Orthorhombic Ag3GeS4 from first principles

The starting structure is a calculated one from the Alexandria database (agm003555281).

How was it computed?
We optimised the atoms and lattice with plane-wave r2SCAN in VASP, keeping the symmetry. For comparison we relaxed it with PBEsol (VASP) and the machine-learned potential PET-MAD-S 1.6.

Computing times, on virtual CPUs of a shared AMD EPYC server
Method | k-points | One run
r2SCAN (VASP) | 4×5×5 | 4 min on 8 CPUs
PBEsol (VASP) | 4×5×5 | 3.8 min on 4 CPUs
r2SCAN-L (VASP) | 4×5×5 | 4.3 min on 6 CPUs
MS2 (VASP) | 4×5×5 | 6.7 min on 4 CPUs
HSE06 (VASP) | 4×6×6 | 2.4 h on 16 CPUs
PET-MAD-S 1.6 | n/a | under 1 s on 1 CPU
One run is the wall time to compute the 16-atom cell from scratch, at fixed geometry with those k-points, plus any analysis of its bands, orbitals and charges, which differs between methods. HSE06 (VASP) takes its exact exchange from every second k-point along each axis.

The formation energy's elemental references include the S8 molecule. Optical values are for the mean permittivity over polarisations, from direct transitions, broadened by 0.1 eV or more, and lack excitons, local fields and phonons. They have a k-mesh of their own (6×8×8), which can leave them a few per cent off. Free electrons have Gaussian fillings of 0.2 eV here, and an assumed damping of 0.1 eV. In tests on transparent crystals, the index at 589 nm was typically 11% too high in PBEsol and 6% too high in r2SCAN. In tests on known metals, the reflectance of orange or red light was typically 5 points off, but up to 30 in coloured ones such as copper and gold. The k-mesh alone can make changes of about 3% in the density of states, so its trend here is hardly resolved.

What does the calculation predict?
Property | Method and value
Formation energy (eV/atom) | r2SCAN gives −0.235, PBEsol gives −0.174, PET-MAD-S 1.6 gives −0.247
Volume per atom (Å³) | r2SCAN gives 22.27, PBEsol gives 21.50, PET-MAD-S 1.6 gives 22.43
Reflectance at 589 nm (%) | r2SCAN gives 13.0, PBEsol gives 19.1
Refractive index at 589 nm | r2SCAN gives 2.11, PBEsol gives 2.50

It has no band gap in r2SCAN, and the states at the Fermi level are mainly S p and Ag d. It has none in HSE06 either.

What is known of its stability?
At 0 K, PET-MAD-S 1.6 finds no imaginary vibration in a supercell of 32 atoms.

Where are the atoms?
The crystal is orthorhombic (Pmn21). Its primitive cell in POSCAR format:
Ag3GeS4
1.0
0 0 -7.7808
0 6.8827 0
6.6532 0 0
S Ge Ag
8 2 6
Direct
0 0.8735 0.3756
0.5 0.1265 0.8756
0 0.1809 0.8286
0.5 0.8191 0.3286
0.2349 0.329 0.3825
0.2651 0.671 0.8825
0.7651 0.329 0.3825
0.7349 0.671 0.8825
0 0.178 0.4935
0.5 0.822 0.9935
0 0.8542 0.9992
0.5 0.1458 0.4992
0.2451 0.6768 0.5067
0.2549 0.3232 0.0067
0.7549 0.6768 0.5067
0.7451 0.3232 0.0067